Relaxed structures: Sr2FeTaO6

In Sr2FeTaO6, every Sr atom was replaced by Ca, Ba or Pb. Each began in the structure of Sr2FeTaO6, and the atoms and the lattice relaxed within its symmetry.

Sr2FeTaO6 (P4/mmm), spin-polarized, unstable to distortion according to a learned potential, relaxed in mBEEF (VASP):
{"group": "P4/mmm", "cell": {"a": 3.963, "c": 8.134}, "sites": [["Fe", "1d", 0.5, 0.5, 0.5], ["O", "2e", 0, 0.5, 0.5], ["O", "2f", 0, 0.5, 0], ["O", "2h", 0.5, 0.5, 0.2394], ["Sr", "2g", 0, 0, 0.281], ["Ta", "1c", 0.5, 0.5, 0]]}

Ca2FeTaO6 (P4/mmm), spin-polarized, unstable to distortion according to a learned potential, relaxed in r2SCAN (VASP):
{"group": "P4/mmm", "cell": {"a": 3.916, "c": 7.98}, "sites": [["Ca", "2g", 0, 0, 0.2939], ["Fe", "1d", 0.5, 0.5, 0.5], ["O", "2e", 0, 0.5, 0.5], ["O", "2f", 0, 0.5, 0], ["O", "2h", 0.5, 0.5, 0.2455], ["Ta", "1c", 0.5, 0.5, 0]]}

Ca2FeTaO6 (P4/mmm), spin-polarized, unstable to distortion according to a learned potential, relaxed in PBEsol (VASP) (doubtful):
{"group": "P4/mmm", "cell": {"a": 3.883, "c": 7.742}, "sites": [["Ca", "2g", 0, 0, 0.2945], ["Fe", "1d", 0.5, 0.5, 0.5], ["O", "2e", 0, 0.5, 0.5], ["O", "2f", 0, 0.5, 0], ["O", "2h", 0.5, 0.5, 0.2525], ["Ta", "1c", 0.5, 0.5, 0]]}

Ca2FeTaO6 (P4/mmm), spin-polarized, unstable to distortion according to a learned potential, relaxed in mBEEF (VASP):
{"group": "P4/mmm", "cell": {"a": 3.915, "c": 7.998}, "sites": [["Ca", "2g", 0, 0, 0.2915], ["Fe", "1d", 0.5, 0.5, 0.5], ["O", "2e", 0, 0.5, 0.5], ["O", "2f", 0, 0.5, 0], ["O", "2h", 0.5, 0.5, 0.2436], ["Ta", "1c", 0.5, 0.5, 0]]}

Ba2FeTaO6 (P4/mmm), spin-polarized, not the ground state, relaxed in mBEEF (VASP):
{"group": "P4/mmm", "cell": {"a": 4.024, "c": 8.377}, "sites": [["Ba", "2g", 0, 0, 0.2724], ["Fe", "1d", 0.5, 0.5, 0.5], ["O", "2e", 0, 0.5, 0.5], ["O", "2f", 0, 0.5, 0], ["O", "2h", 0.5, 0.5, 0.2333], ["Ta", "1c", 0.5, 0.5, 0]]}

Pb2FeTaO6 (P4/mmm), spin-polarized, not the ground state, unstable to distortion according to a learned potential, relaxed in mBEEF (VASP):
{"group": "P4/mmm", "cell": {"a": 3.986, "c": 8.119}, "sites": [["Fe", "1d", 0.5, 0.5, 0.5], ["O", "2e", 0, 0.5, 0.5], ["O", "2f", 0, 0.5, 0], ["O", "2h", 0.5, 0.5, 0.2426], ["Pb", "2g", 0, 0, 0.2834], ["Ta", "1c", 0.5, 0.5, 0]]}

Ba2FeTaO6 (P4/mmm), held on the lattice of Sr2FeTaO6, spin-polarized, relaxed in r2SCAN (VASP):
{"group": "P4/mmm", "cell": {"a": 3.961, "c": 8.1}, "sites": [["Ba", "2g", 0, 0, 0.2723], ["Fe", "1d", 0.5, 0.5, 0.5], ["O", "2e", 0, 0.5, 0.5], ["O", "2f", 0, 0.5, 0], ["O", "2h", 0.5, 0.5, 0.2403], ["Ta", "1c", 0.5, 0.5, 0]]}

Ba2FeTaO6 (P4/mmm), held on the lattice of Sr2FeTaO6, spin-polarized, relaxed in PBEsol (VASP):
{"group": "P4/mmm", "cell": {"a": 3.926, "c": 8.012}, "sites": [["Ba", "2g", 0, 0, 0.2726], ["Fe", "1d", 0.5, 0.5, 0.5], ["O", "2e", 0, 0.5, 0.5], ["O", "2f", 0, 0.5, 0], ["O", "2h", 0.5, 0.5, 0.2436], ["Ta", "1c", 0.5, 0.5, 0]]}

Ba2FeTaO6 (P4/mmm), held on the lattice of Sr2FeTaO6, spin-polarized, relaxed in mBEEF (VASP):
{"group": "P4/mmm", "cell": {"a": 3.963, "c": 8.134}, "sites": [["Ba", "2g", 0, 0, 0.2724], ["Fe", "1d", 0.5, 0.5, 0.5], ["O", "2e", 0, 0.5, 0.5], ["O", "2f", 0, 0.5, 0], ["O", "2h", 0.5, 0.5, 0.2382], ["Ta", "1c", 0.5, 0.5, 0]]}
